Relaxed structures: Ba3CoTa2O9

One point defect at a time was put into Ba3CoTa2O9: O vacancy (next to 2 Ta); Ba vacancy (site 1 of 2); Co-on-Ta antisite. The perfect cell has 30 atoms. Its lattice was held, and the atoms relaxed.

Ba3CoTa2O9 (P-3m1), spin-polarized, relaxed in PBEsol:
{"group": "P-3m1", "cell": {"a": 5.723, "c": 7.044}, "sites": [["Ba", "1a", 0, 0, 0], ["Ba", "2d", "1/3", "2/3", 0.6606], ["Co", "1b", 0, 0, 0.5], ["O", "3e", 0, 0.5, 0], ["O", "6i", 0.1702, 0.3403, 0.3267], ["Ta", "2d", "1/3", "2/3", 0.1767]]}

A neutral O vacancy (next to 2 Ta) in Ba3CoTa2O9 (P-3m1), 30-atom cell, spin-polarized, relaxed in PBEsol:
{"group": "C2/m", "cell": {"a": 9.913, "b": 5.723, "c": 14.087, "beta": 90.0}, "sites": [["Ba", "2a", 0, 0, 0], ["Ba", "2c", 0, 0, 0.5], ["Ba", "4i", 0.1657, 0.5, 0.3336], ["Ba", "4i", 0.1659, 0.5, 0.8254], ["Co", "4i", 0.001, 0, 0.251], ["O", "2d", 0, 0.5, 0.5], ["O", "4e", 0.25, 0.25, 0], ["O", "4f", 0.25, 0.25, 0.5], ["O", "4i", 0.1693, 0, 0.834], ["O", "4i", 0.172, 0, 0.335], ["O", "8j", 0.0794, 0.259, 0.1571], ["O", "8j", 0.0839, 0.256, 0.6629], ["Ta", "4i", 0.1663, 0.5, 0.5883], ["Ta", "4i", 0.1746, 0.5, 0.0917]]}

A neutral O vacancy (next to 2 Ta) in Ba3CoTa2O9 (P-3m1), 30-atom cell, spin-polarized, relaxed in r2SCAN:
{"group": "C2/m", "cell": {"a": 9.996, "b": 5.771, "c": 14.226, "beta": 90.0}, "sites": [["Ba", "2a", 0, 0, 0], ["Ba", "2c", 0, 0, 0.5], ["Ba", "4i", 0.1645, 0.5, 0.1742], ["Ba", "4i", 0.1655, 0.5, 0.6662], ["Co", "4i", 0.0014, 0, 0.7486], ["O", "2d", 0, 0.5, 0.5], ["O", "4e", 0.25, 0.25, 0], ["O", "4f", 0.25, 0.25, 0.5], ["O", "4i", 0.1696, 0, 0.1642], ["O", "4i", 0.1736, 0, 0.6633], ["O", "8j", 0.0815, 0.2618, 0.8436], ["O", "8j", 0.0848, 0.2588, 0.3383], ["Ta", "4i", 0.1663, 0.5, 0.4122], ["Ta", "4i", 0.1753, 0.5, 0.9087]]}

A neutral Ba vacancy (site 1 of 2) in Ba3CoTa2O9 (P-3m1), 30-atom cell, spin-polarized, relaxed in PBEsol:
{"group": "C2", "cell": {"a": 9.913, "b": 5.723, "c": 14.087, "beta": 90.0}, "sites": [["Ba", "2a", 0, 0.0051, 0], ["Ba", "4c", 0.1664, 0.5044, 0.3355], ["Ba", "4c", 0.1668, 0.5053, 0.829], ["Co", "4c", 0.0005, 0.0094, 0.7369], ["O", "2a", 0, 0.5042, 0], ["O", "2b", 0, 0.4887, 0.5], ["O", "4c", 0.0814, 0.2458, 0.6685], ["O", "4c", 0.0832, 0.7331, 0.6664], ["O", "4c", 0.0842, 0.7508, 0.1644], ["O", "4c", 0.0857, 0.2592, 0.1646], ["O", "4c", 0.1697, 0.003, 0.8357], ["O", "4c", 0.1777, 0.991, 0.3318], ["O", "4c", 0.2499, 0.2548, 0.9998], ["O", "4c", 0.25, 0.243, 0.4997], ["Ta", "4c", 0.1667, 0.5053, 0.0896], ["Ta", "4c", 0.1672, 0.5108, 0.5811]]}

A neutral Ba vacancy (site 1 of 2) in Ba3CoTa2O9 (P-3m1), 30-atom cell, spin-polarized, relaxed in r2SCAN:
{"group": "C2", "cell": {"a": 9.996, "b": 5.771, "c": 14.226, "beta": 90.0}, "sites": [["Ba", "2a", 0, 0.009, 0], ["Ba", "4c", 0.1662, 0.5077, 0.8294], ["Ba", "4c", 0.1675, 0.5053, 0.3349], ["Co", "4c", 0.0015, 0.0115, 0.2613], ["O", "2a", 0, 0.5096, 0], ["O", "2b", 0, 0.4819, 0.5], ["O", "4c", 0.0758, 0.2343, 0.6704], ["O", "4c", 0.0809, 0.7244, 0.6651], ["O", "4c", 0.0845, 0.7524, 0.1648], ["O", "4c", 0.0875, 0.2631, 0.1627], ["O", "4c", 0.1712, 0.0053, 0.8373], ["O", "4c", 0.184, 0.9846, 0.3326], ["O", "4c", 0.2495, 0.7396, 0.5007], ["O", "4c", 0.25, 0.7607, 0.001], ["Ta", "4c", 0.1669, 0.5168, 0.58], ["Ta", "4c", 0.1669, 0.5091, 0.0892]]}

A neutral Co-on-Ta antisite in Ba3CoTa2O9 (P-3m1), 30-atom cell, spin-polarized, relaxed in PBEsol:
30
Lattice="5.7235 0 0 -2.8617 4.9567 0 0 0 14.0871" pbc="T T T"
Ba 0 0 0.05
O 2.862 0.003 0.004
O 1.433 2.477 0.004
O 4.29 2.477 0.004
Ta 2.862 1.652 1.286
O 1.453 0.839 2.336
O 4.27 0.839 2.336
O 2.862 3.278 2.336
Ba 0 3.304 2.523
Co 0 0 3.748
O 0 1.697 4.725
Ba 2.862 1.652 4.735
O -1.392 4.108 4.725
O 1.392 4.108 4.725
Co 0 3.304 5.824
Ba 0 0 6.98
O -1.42 2.484 7.003
O 1.42 2.484 7.003
O 0 4.945 7.003
Ta 2.862 1.652 8.168
O 1.463 0.845 9.324
O 4.26 0.845 9.324
Ba 0 3.304 9.314
O 2.862 3.267 9.324
Co 0 0 10.517
Ba 2.862 1.652 11.656
O 0 1.681 11.769
O -1.406 4.116 11.769
O 1.406 4.116 11.769
Ta 0 3.304 12.849
